La8Bi2SbAs3Te2 (P-1)

La8Bi2SbAs3Te2 was built from La4BiAs2Te (P2/m) by rearranging the As and Bi atoms into a pattern of space group P-1, then replacing 25% of the As by Sb in an ordered pattern.

r2SCAN: meta-GGA DFT (VASP), gave the structure
PBEsol: plane-wave DFT (VASP), relaxed for itself
PET-OMat-S: machine-learned potential, relaxed for itself

Computing times, on virtual CPUs of a shared Intel Xeon server
Method | k-points | One run
r2SCAN (VASP) | 4×4×4 | 12 min on 16 CPUs
PBEsol (VASP) | 4×4×4 | 4.8 min on 16 CPUs
PET-OMat-S | n/a | under 1 s on 1 CPU
One run is the wall time to compute the 16-atom cell from scratch, at fixed geometry with those k-points, plus any analysis of its bands, orbitals and charges, which differs between methods.

The density of states is a broadened average over interpolated bands, and can be 20% or more from the value at the Fermi level itself.

data_La8Bi2SbAs3Te2
_symmetry_space_group_name_H-M 'P-1'
_symmetry_Int_Tables_number 2
_cell_length_a 9.085
_cell_length_b 9.089
_cell_length_c 9.092
_cell_angle_alpha 60.12
_cell_angle_beta 60.1
_cell_angle_gamma 60.11
loop_
_atom_site_label
_atom_site_fract_x
_atom_site_fract_y
_atom_site_fract_z
Sb1 0.5 0 0.5
Bi1 0 0.5 0.5
As1 0 0 0.5
As2 0.5 0.5 0.5
Te1 0 0.5 0
Te2 0.5 0 0
La1 0.2444 0.2408 0.2607
La2 0.2519 0.2489 0.7461
La3 0.7543 0.241 0.2588
La4 0.2424 0.7558 0.2573
As3 0 0 0
Bi2 0.5 0.5 0

Formation energy (eV/atom): r2SCAN gives −1.674, PBEsol gives −1.396, PET-OMat-S gives −1.399
Volume per atom (Å³): r2SCAN gives 33.26, PBEsol gives 31.83, PET-OMat-S gives 33.26
Bulk modulus (GPa): PET-OMat-S gives 56
Density of states within 0.4 eV of E_F (states/eV per atom): r2SCAN gives 0.31, PBEsol gives 0.33

It has no band gap in r2SCAN, and the states at the Fermi level are mainly La d and La f.

At 0 K, PET-OMat-S finds no imaginary vibration at the zone centre. Its r2SCAN energy of mixing from La4BiAs2Te and La4BiSb2Te in the P-1 structure is +18 meV/atom.